Trigonal Ga2Al2Sb3As from first principles

This crystal was derived from GaAlN2 (Cm; itself made from GaN by substitution) by replacing N by Sb, then relaxing it anew from a structure of space group P3m1, then replacing 25% of the Sb by As in an ordered pattern. Its cell repeats the parent's along one axis only, so it is a superlattice, whose gap and energy can be far from those of a well-mixed alloy.

Structure relaxed by PBEsol in the program ABINIT. Also run on that structure: r2SCAN (VASP). Relaxed separately: the machine-learned potential PET-MAD-S 1.6.

Computing times, on virtual CPUs of a shared server
Method | k-points | One run
PBEsol (ABINIT) | 6×6×2 | 2.5 min on 2 CPUs
r2SCAN (VASP) | 6×6×2 | not given
PET-MAD-S 1.6 | n/a | under 1 s on 1 CPU
One run is the wall time to compute the 8-atom cell from scratch, at fixed geometry with those k-points, plus any analysis of its bands, orbitals and charges, which differs between methods.

Property | Method and value
Band gap (eV) | PBEsol gives 0.14, r2SCAN gives 0.54
Formation energy (eV/atom) | PBEsol gives −0.154, PET-MAD-S 1.6 gives −0.291
Volume per atom (Å³) | PBEsol gives 27.25, PET-MAD-S 1.6 gives 27.52
Bulk modulus (GPa) | PET-MAD-S 1.6 gives 55

The PBEsol gap is so narrow that the bands may be crossed or inverted.

At 0 K, PET-MAD-S 1.6 finds no imaginary vibration in a supercell of 32 atoms.

The crystal is trigonal (P3m1). Its primitive cell in POSCAR format:
Ga2Al2Sb3As
1.0
4.244 0 0
-2.122 3.6754 0
0 0 13.9761
As Sb Al Ga
1 3 2 2
Direct
0.6667 0.3333 0.06
0.6667 0.3333 0.5622
0 0 0.3039
0 0 0.8177
0 0 0.4949
0 0 0.0092
0.6667 0.3333 0.237
0.6667 0.3333 0.7514